Ru2CoNiSi8 (R-3m)

The starting structure is that of CoSi2 (Fm-3m), with 1/2 of the Co replaced by Ru and 1/4 of the Co replaced by Ni in one ordered arrangement.

How was it computed?
The geometry is from PBE (VASP, 450 eV cutoff) under symmetry constraints. Values from the machine-learned potential SevenNet-0 follow a separate relaxation.

Computing times, on virtual CPUs of a shared server
Method | k-points | One run
PBE (VASP) | 9×9×9 | 3.7 min on 4 CPUs
r2SCAN (VASP) | 9×9×9 | 6.8 min on 8 CPUs
SevenNet-0 | n/a | under 1 s on 1 CPU
One run is the wall time to compute the 12-atom cell from scratch, at fixed geometry with those k-points, plus any analysis of its bands, orbitals and charges, which differs between methods.

A machine-learned potential finds that this structure, once disturbed, distorts and gains at least 30 meV per atom. The density of states is a broadened average over interpolated bands, and can be 20% or more from the value at the Fermi level itself. The properties listed below are for a state with no moment on Co or Ni.

What does the calculation predict?
Property | Method and value
Formation energy (eV/atom) | PBE gives −0.342, SevenNet-0 gives −0.406
Volume per atom (Å³) | PBE gives 14.13, SevenNet-0 gives 14.18
Bulk modulus (GPa) | SevenNet-0 gives 149
Density of states within 0.4 eV of E_F (states/eV per atom) | PBE gives 0.39

It has no band gap in PBE, and the states at the Fermi level are mainly Ru d and Si p.

What is known of its stability?
At 0 K, SevenNet-0 finds it unstable, with imaginary vibration in a supercell of 48 atoms (down to 120i cm⁻¹).

Where are the atoms?
The crystal is trigonal, R-3m (No. 166, hexagonal axes), with a = 3.833 Å, c = 39.962 Å. Its sites are Si 6c (0, 0, 0.0589), 6c (0, 0, 0.3126), 6c (0, 0, 0.1871), 6c (0, 0, 0.4435); Co 3b (0, 0, 1/2); Ni 3a (0, 0, 0); Ru 6c (0, 0, 0.2510).